V2S3O10 (C2/c)

The starting structure is that of Bi2Se3O10 (C2/c), with Bi replaced by V, and Se replaced by S.

VASP relaxed the atoms and the lattice in PBE+U, with PBE PAW potentials (O, S, V_pv), a 520 eV cutoff, Gaussian smearing of 0.05 eV, U = 3.25 eV on V d and 3×3×3 k-points along the computed cell's own vectors. r2SCAN was run once at that geometry, with no U, from the same starting spins. The spins are collinear and spin–orbit coupling is left out, so no moment has an orbital part. An atom's moment is the part within a sphere round it, so the atoms' moments needn't add up to the cell's. In a test, such moments on V to Ni lay typically 0.2 to 0.4 μB from measured ordered moments. In a test, a search of spin orders like the one below ended with antiparallel spins for three in four known antiferromagnets, and with parallel ones for seven in eight ferromagnets.

Computing times, on virtual CPUs of a shared server
Method | k-points | Work | Runs | Total CPU time
PBE+U (VASP) | 3×3×3 | 1 cell of 30 atoms, relaxed | 7 | 3.7 h
r2SCAN (VASP) | 3×3×3 | 1 cell of 30 atoms, fixed geometry | 1 | 48 min
A total includes any relaxation, mostly from another method's geometry, and further runs for band edges, spin states, other properties or references, whose cells and meshes can differ.

The atoms moved far, or the cell changed much in shape, as it relaxed. So its bonds may not be those of the starting structure. The PBE+U formation energy is against the pure elements, each relaxed by the same method but with no U on V. It includes the fitted corrections of Wang et al. (2021) that the Materials Project uses: −0.687 eV for each O and −1.700 eV for each V. In a test on known compounds, such values lay typically 0.05 eV per atom from measured enthalpies, and over 0.18 in one case of ten. It doesn't show whether the crystal is stable against other compounds.

Property | Method and value
Net spin moment of the 30-atom cell | PBE+U gives 8.00 μB, r2SCAN gives 8.00 μB
Formation energy | PBE+U gives −1.948 eV/atom
Volume | PBE+U gives 12.58 Å³ per atom

In PBE+U the state given has parallel spins, and a gap at the computed k-points. Its spins started with sizes of 3 μB on V. The crystal was first relaxed from a start with parallel spins, and two other patterns of signs were then tried at that geometry. The first state is the one given. The nearest other had antiparallel spins that cancel, and lay 2 meV per atom of V above it. So small a difference leaves the true order open. The relaxation kept the symmetry of the atoms and their starting spins. Any distortions of under 0.02 Å were then averaged out.

The crystal is monoclinic (C2/c). Its 30-atom cell in extended XYZ format, in Å:
30
Lattice="6.4034 -4.0821 0.2294 6.4034 4.0821 0.2294 -2.2932 0 7.139" pbc="T T T"
O 5.631 1.641 0.84
O 6.029 1.641 3.189
O 4.883 -1.641 6.758
O 4.485 -1.641 4.409
O 7.035 -0.09 1.849
O 4.626 -0.09 2.179
O 3.479 0.09 5.749
O 5.888 0.09 5.418
O 1.072 1.423 4.564
O 8.295 1.423 6.604
O 9.441 -1.423 3.034
O 2.219 -1.423 0.994
O 7.396 -3.022 2.36
O 4.264 -3.022 1.668
O 3.118 3.022 5.238
O 6.249 3.022 5.929
O 1.735 -0.789 3.678
O 7.632 -0.789 7.489
O 8.778 0.789 3.92
O 2.882 0.789 0.108
S 0.647 0.45 3.489
S 11.014 0.45 0.539
S 9.867 -0.45 4.109
S -0.5 -0.45 7.058
S 5.83 0.748 2.014
S 4.684 -0.748 5.584
V 2.165 1.59 6.277
V 7.202 1.59 4.89
V 8.349 -1.59 1.321
V 3.311 -1.59 2.708

Spin moments in μB, in the same order of atoms:
PBE+U: 0.00 0.00 0.00 0.00 0.00 0.00 0.00 0.00 0.00 0.00 0.00 0.00 −0.01 −0.01 −0.01 −0.01 −0.03 −0.03 −0.03 −0.03 0.01 0.01 0.01 0.01 0.00 0.00 1.91 1.91 1.91 1.91
r2SCAN: 0.00 0.00 0.00 0.00 0.01 0.01 0.01 0.01 0.00 0.00 0.00 0.00 −0.02 −0.02 −0.02 −0.02 −0.03 −0.03 −0.03 −0.03 0.01 0.01 0.01 0.01 0.01 0.01 1.88 1.88 1.88 1.88